Co7Rh (Amm2)

This crystal was modelled from Ru7Rh (Amm2; itself made from Ru by substitution) by replacing Ru by Co.

How was it computed?
PBEsol: plane-wave DFT (VASP), gave the structure
MACE-MPA-0: machine-learned potential, relaxed for itself
SCAN: meta-GGA DFT (VASP), at the PBEsol geometry

Computing times, on virtual CPUs of a shared Intel Xeon server
Method | k-points | One run
PBEsol (VASP) | 13×6×6 | 4.5 min on 2 CPUs
SCAN (VASP) | 13×6×6 | 14 min on 6 CPUs
MACE-MPA-0 | n/a | under 1 s on 1 CPU
One run is the wall time to compute the 8-atom cell from scratch, at fixed geometry with those k-points, plus any analysis of its bands, orbitals and charges, which differs between methods.

The density of states is a broadened average over interpolated bands, and can be 20% or more from the value at the Fermi level itself. Bulk Co7Rh was computed with parallel spins. At its relaxed geometry under PBEsol, one antiparallel start ends about 170 meV per magnetic atom higher, and no other order was tried.

Where are the atoms?
data_Co7Rh
_symmetry_space_group_name_H-M 'Amm2'
_symmetry_Int_Tables_number 38
_cell_length_a 2.511
_cell_length_b 8.026
_cell_length_c 8.598
_cell_angle_alpha 90
_cell_angle_beta 90
_cell_angle_gamma 90
loop_
_atom_site_label
_atom_site_fract_x
_atom_site_fract_y
_atom_site_fract_z
Co1 0.5 0.247 0.2889
Co2 0 0 0.7034
Co3 0 0.2569 0.0426
Co4 0 0 0.2152
Co5 0.5 0 0.4582
Rh1 0.5 0 0.9602

What does the calculation predict?
Property | Method and value
Formation energy (eV/atom) | PBEsol gives 0.029, MACE-MPA-0 gives 0.020
Spin moment per atom (μB) | PBEsol gives 1.45, SCAN gives 1.63
Volume per atom (Å³) | PBEsol gives 10.83, MACE-MPA-0 gives 11.43
Bulk modulus (GPa) | MACE-MPA-0 gives 207
Density of states at E_F (states/eV per atom) | PBEsol gives 1.02, SCAN gives 0.79

It has no band gap in PBEsol, and the states at the Fermi level are mainly Co d.

What is known of its stability?
At 0 K, MACE-MPA-0 finds no imaginary vibration in a supercell of 32 atoms. In PBEsol it is unstable against its elements.